Crystal record: WTaS3Se (Cm)

This crystal was modelled from WMoS3Se (Cm; itself made from WS2 by substitution) by replacing Mo by Ta.

How was it computed?
VASP relaxed the cell in PBE+D3(BJ), with PBE PAW potentials (S, Se, Ta_pv, W_sv), a 450 eV cutoff, Gaussian smearing of 0.1 eV.

Computing times, on virtual CPUs of a shared server
Method | k-points | One run
PBE+D3(BJ) (VASP) | 9×6×9 | 2.2 min on 8 CPUs
One run is the wall time to compute the 12-atom cell from scratch, at fixed geometry with those k-points, plus any analysis of its bands, orbitals and charges, which differs between methods.

The density of states is a broadened average over interpolated bands, and can be 20% or more from the value at the Fermi level itself. The formation energy's elemental references include the S8 molecule.

Where are the atoms?
{"space_group": "Cm (No. 8)", "abc_angstrom": [24.042, 3.265, 5.665], "angles": [90, 94.59, 90], "sites": [["S", "2a", 0.4314, 0, 0.8057], ["S", "2a", 0.816, 0, 0.6112], ["S", "2a", 0.6881, 0, 0.5669], ["S", "2a", 0.9334, 0, 0.3143], ["S", "2a", 0.3173, 0, 0.1026], ["S", "2a", 0.187, 0, 0.0589], ["Se", "2a", 0.5692, 0, 0.8542], ["Se", "2a", 0.0674, 0, 0.3581], ["Ta", "2a", 0.752, 0, 0.248], ["Ta", "2a", 0.9957, 0, 0.9918], ["W", "2a", 0.2519, 0, 0.7537], ["W", "2a", 0.4964, 0, 0.5032]]}

What does the calculation predict?
Property | PBE+D3(BJ)
Formation energy (eV/atom) | −0.952
Volume per atom (Å³) | 18.47
Density of states within 0.4 eV of E_F (states/eV per atom) | 0.41

It has no band gap in PBE+D3(BJ), and the states at the Fermi level are mainly W d and Ta d.